Relaxed structures: Cs2KInCl6

In Cs2KInCl6, every Cs atom was replaced by Na, Rb or Ag. Each began in the structure of Cs2KInCl6, and the atoms and the lattice relaxed within its symmetry.

Cs2KInCl6 (R-3), relaxed in r2SCAN:
{"group": "R-3", "cell": {"a": 7.827, "c": 18.675}, "sites": [["Cl", "18f", 0.0317, 0.4769, 0.2445], ["Cs", "6c", 0, 0, 0.2511], ["In", "3b", 0, 0, 0.5], ["K", "3a", 0, 0, 0]]}

KNa2InCl6 (R-3), relaxed in PBEsol:
{"group": "R-3", "cell": {"a": 7.301, "c": 18.053}, "sites": [["Cl", "18f", 0.0048, 0.2805, 0.4168], ["In", "3b", 0, 0, 0.5], ["K", "3a", 0, 0, 0], ["Na", "6c", 0, 0, 0.3007]]}

KRb2InCl6 (R-3), relaxed in PBEsol:
{"group": "R-3", "cell": {"a": 7.796, "c": 17.803}, "sites": [["Cl", "18f", 0.0436, 0.4382, 0.2484], ["In", "3b", 0, 0, 0.5], ["K", "3a", 0, 0, 0], ["Rb", "6c", 0, 0, 0.2641]]}

KAg2InCl6 (R-3), relaxed in PBEsol:
{"group": "R-3", "cell": {"a": 6.69, "c": 21.804}, "sites": [["Ag", "6c", 0, 0, 0.1767], ["Cl", "18f", 0.0104, 0.3166, 0.5658], ["In", "3b", 0, 0, 0.5], ["K", "3a", 0, 0, 0]]}

KRb2InCl6 (R-3), held on the lattice of Cs2KInCl6, relaxed in r2SCAN:
{"group": "R-3", "cell": {"a": 7.826, "c": 18.674}, "sites": [["Cl", "18f", 0.0418, 0.4443, 0.2459], ["In", "3b", 0, 0, 0.5], ["K", "3a", 0, 0, 0], ["Rb", "6c", 0, 0, 0.2658]]}

KRb2InCl6 (R-3), held on the lattice of Cs2KInCl6, relaxed in PBEsol:
{"group": "R-3", "cell": {"a": 7.823, "c": 18.246}, "sites": [["Cl", "18f", 0.0449, 0.4393, 0.2473], ["In", "3b", 0, 0, 0.5], ["K", "3a", 0, 0, 0], ["Rb", "6c", 0, 0, 0.2685]]}
